Crystal record: LiInO2 (P63/mmc)

LiInO2 was modelled from CuGaO2 (P63/mmc) by replacing Cu by Li, then replacing Ga by In.

How was it computed?
Structure relaxed by LDA in the program VASP. Also run on that structure: G0W0@PBE (VASP) and all-electron revPBE+SOC (FLEUR). Relaxed separately: the machine-learned potential MACE-MPA-0.

A machine-learned potential finds that this structure, once disturbed, distorts and gains at least 95 meV per atom. The G0W0@PBE gap is rough, as its k-mesh is coarse.

Where are the atoms?
data_LiInO2
_symmetry_space_group_name_H-M 'P63/mmc'
_symmetry_Int_Tables_number 194
_cell_length_a 3.258
_cell_length_b 3.258
_cell_length_c 11.4
_cell_angle_alpha 90
_cell_angle_beta 90
_cell_angle_gamma 120
loop_
_atom_site_label
_atom_site_fract_x
_atom_site_fract_y
_atom_site_fract_z
O1 0.3333 0.6667 0.0963
Li1 0.3333 0.6667 0.25
In1 0 0 0

In has 6 O at 2.18 Å.

What does the calculation predict?
Band gap (eV): LDA gives 1.94, G0W0@PBE gives 3.37, revPBE+SOC gives 2.17
Formation energy (eV/atom): LDA gives −1.934, MACE-MPA-0 gives −1.751
Volume per atom (Å³): LDA gives 13.10, MACE-MPA-0 gives 14.00
Harmonic-mean electron mass (m_e): LDA gives 0.323
Mean electronic permittivity: LDA gives 3.69
Highest TO phonon at Γ (cm⁻¹): LDA gives 934, MACE-MPA-0 gives 835

In LDA the gap is nearly direct; the valence edge is mainly O p.

What has been measured?
A sample of this composition has been made, with a cell that fits I41/amd (Glaum et al., 1991).

What is known of its stability?
At 0 K, LDA finds it unstable, with imaginary vibration at the zone centre (down to 129i cm⁻¹).

Computing times, on virtual CPUs of a shared Intel Xeon (Granite Rapids) server
Method | k-points | One run
LDA (VASP) | 10×10×2 | not given
revPBE+SOC (FLEUR) | 10×10×2 | not given
r2SCAN (our DFT code) | 10×10×2 | 11 s on 1 CPU
HSE06 (our DFT code) | 6×6×1 | 20 s on 1 CPU
G0W0@PBE (VASP) | 5×5×1 | not given
One run is the wall time to compute the 8-atom cell from scratch, at fixed geometry with those k-points, plus any analysis of its bands, orbitals and charges, which differs between methods.